Relaxed structures: HfTi3O8

In HfTi3O8, every Ti atom was replaced by Zr or Sn. Each began in the structure of HfTi3O8, and the atoms and the lattice relaxed within its symmetry.

HfTi3O8 (C222), relaxed in r2SCAN (our DFT code):
{"group": "C222", "cell": {"a": 5.409, "b": 9.873, "c": 5.416}, "sites": [["Hf", "2a", 0, 0, 0], ["O", "4g", 0, 0.2125, 0], ["O", "4h", 0, 0.2916, 0.5], ["O", "8l", 0.2429, 0.4509, 0.7406], ["Ti", "2c", 0, 0.5, 0.5], ["Ti", "4k", 0.25, 0.25, 0.7447]]}

HfTi3O8 (C222), relaxed in r2SCAN+D3(BJ)-ATM (our DFT code):
{"group": "C222", "cell": {"a": 5.404, "b": 9.84, "c": 5.41}, "sites": [["Hf", "2a", 0, 0, 0], ["O", "4g", 0, 0.213, 0], ["O", "4h", 0, 0.2913, 0.5], ["O", "8l", 0.2429, 0.4513, 0.7406], ["Ti", "2c", 0, 0.5, 0.5], ["Ti", "4k", 0.25, 0.25, 0.7447]]}

HfTi3O8 (C222), relaxed in WC (SIESTA):
{"group": "C222", "cell": {"a": 5.406, "b": 9.842, "c": 5.412}, "sites": [["Hf", "2a", 0, 0, 0], ["O", "4g", 0, 0.2126, 0], ["O", "4h", 0, 0.2916, 0.5], ["O", "8l", 0.2433, 0.4514, 0.741], ["Ti", "2c", 0, 0.5, 0.5], ["Ti", "4k", 0.25, 0.25, 0.7452]]}

HfZr3O8 (C222), relaxed in r2SCAN (our DFT code):
{"group": "C222", "cell": {"a": 5.669, "b": 10.658, "c": 5.669}, "sites": [["Hf", "2a", 0, 0, 0], ["O", "4g", 0, 0.2002, 0], ["O", "4h", 0, 0.2985, 0.5], ["O", "8l", 0.2493, 0.0477, 0.751], ["Zr", "2c", 0, 0.5, 0.5], ["Zr", "4k", 0.25, 0.25, 0.7504]]}

HfZr3O8 (C222), relaxed in r2SCAN+D3(BJ)-ATM (our DFT code):
{"group": "C222", "cell": {"a": 5.663, "b": 10.634, "c": 5.663}, "sites": [["Hf", "2a", 0, 0, 0], ["O", "4g", 0, 0.2004, 0], ["O", "4h", 0, 0.2983, 0.5], ["O", "8l", 0.2493, 0.0475, 0.751], ["Zr", "2c", 0, 0.5, 0.5], ["Zr", "4k", 0.25, 0.25, 0.7504]]}

HfZr3O8 (C222), relaxed in WC (SIESTA):
{"group": "C222", "cell": {"a": 5.659, "b": 10.629, "c": 5.66}, "sites": [["Hf", "2a", 0, 0, 0], ["O", "4g", 0, 0.1998, 0], ["O", "4h", 0, 0.2986, 0.5], ["O", "8l", 0.2491, 0.0476, 0.7514], ["Zr", "2c", 0, 0.5, 0.5], ["Zr", "4k", 0.25, 0.25, 0.7505]]}

HfSn3O8 (C222), relaxed in r2SCAN (our DFT code):
{"group": "C222", "cell": {"a": 5.635, "b": 10.39, "c": 5.635}, "sites": [["Hf", "2a", 0, 0, 0], ["O", "4g", 0, 0.2039, 0], ["O", "4h", 0, 0.2976, 0.5], ["O", "8l", 0.2498, 0.0488, 0.7493], ["Sn", "2c", 0, 0.5, 0.5], ["Sn", "4k", 0.25, 0.25, 0.7491]]}

HfSn3O8 (C222), relaxed in r2SCAN+D3(BJ)-ATM (our DFT code):
{"group": "C222", "cell": {"a": 5.628, "b": 10.365, "c": 5.628}, "sites": [["Hf", "2a", 0, 0, 0], ["O", "4g", 0, 0.2042, 0], ["O", "4h", 0, 0.2973, 0.5], ["O", "8l", 0.2498, 0.0486, 0.7492], ["Sn", "2c", 0, 0.5, 0.5], ["Sn", "4k", 0.25, 0.25, 0.7491]]}

HfZr3O8 (C222), held on the lattice of HfTi3O8, relaxed in r2SCAN (our DFT code):
{"group": "C222", "cell": {"a": 5.409, "b": 9.873, "c": 5.416}, "sites": [["Hf", "2a", 0, 0, 0], ["O", "4g", 0, 0.2072, 0], ["O", "4h", 0, 0.2914, 0.5], ["O", "8l", 0.2496, 0.0407, 0.7509], ["Zr", "2c", 0, 0.5, 0.5], ["Zr", "4k", 0.25, 0.25, 0.7504]]}

HfZr3O8 (C222), held on the lattice of HfTi3O8, relaxed in PBEsol (our DFT code):
{"group": "C222", "cell": {"a": 5.396, "b": 9.851, "c": 5.403}, "sites": [["Hf", "2a", 0, 0, 0], ["O", "4g", 0, 0.2074, 0], ["O", "4h", 0, 0.2915, 0.5], ["O", "8l", 0.2498, 0.0409, 0.7507], ["Zr", "2c", 0, 0.5, 0.5], ["Zr", "4k", 0.25, 0.25, 0.7503]]}

HfZr3O8 (C222), held on the lattice of HfTi3O8, relaxed in r2SCAN+D3(BJ)-ATM (our DFT code):
{"group": "C222", "cell": {"a": 5.404, "b": 9.84, "c": 5.41}, "sites": [["Hf", "2a", 0, 0, 0], ["O", "4g", 0, 0.2076, 0], ["O", "4h", 0, 0.291, 0.5], ["O", "8l", 0.2496, 0.0403, 0.7509], ["Zr", "2c", 0, 0.5, 0.5], ["Zr", "4k", 0.25, 0.25, 0.7504]]}
